Relaxed structures: ZnSiN2

In ZnSiN2, one Zn atom in 9 was replaced by Al or In. All runs used one cell of 36 atoms, in which the atoms and the lattice relaxed.

ZnSiN2 (P3m1), relaxed in LDA (VASP):
{"group": "P3m1", "cell": {"a": 3.024, "c": 5.161}, "sites": [["N", "1a", 0, 0, 0.842], ["N", "1b", "1/3", "2/3", 0.3969], ["Si", "1a", 0, 0, 0.5227], ["Zn", "1b", "1/3", "2/3", 0.9985]]}

Al substituting for Zn in ZnSiN2 (P3m1), 1 in 9, relaxed in LDA (VASP):
{"group": "R3m", "cell": {"a": 9.09, "c": 15.376}, "sites": [["Al", "3a", 0, 0, 0.1058], ["N", "3a", 0, 0, 0.2362], ["N", "3a", 0, 0, 0.5768], ["N", "3a", 0, 0, 0.9116], ["N", "9b", 0.2137, 0.1069, 0.0614], ["N", "9b", 0.2214, 0.1107, 0.7258], ["N", "9b", 0.2218, 0.1109, 0.3911], ["N", "18c", 0.0017, 0.3335, 0.5776], ["Si", "9b", 0.2212, 0.1106, 0.6182], ["Si", "9b", 0.2213, 0.4426, 0.9505], ["Si", "9b", 0.2221, 0.111, 0.9519], ["Zn", "3a", 0, 0, 0.4438], ["Zn", "3a", 0, 0, 0.7784], ["Zn", "18c", 0.0008, 0.3357, 0.1109]]}

In substituting for Zn in ZnSiN2 (P3m1), 1 in 9, relaxed in LDA (VASP):
{"group": "R3m", "cell": {"a": 9.138, "c": 15.575}, "sites": [["In", "3a", 0, 0, 0.4452], ["N", "3a", 0, 0, 0.2441], ["N", "3a", 0, 0, 0.583], ["N", "3a", 0, 0, 0.91], ["N", "9b", 0.2168, 0.4337, 0.0557], ["N", "9b", 0.2212, 0.1106, 0.0576], ["N", "9b", 0.2212, 0.4425, 0.3939], ["N", "18c", 0.0008, 0.3339, 0.2434], ["Si", "9b", 0.2205, 0.4409, 0.2875], ["Si", "9b", 0.2209, 0.4419, 0.9489], ["Si", "9b", 0.2215, 0.1107, 0.9513], ["Zn", "3a", 0, 0, 0.1095], ["Zn", "3a", 0, 0, 0.7772], ["Zn", "18c", 0.0047, 0.3341, 0.7776]]}
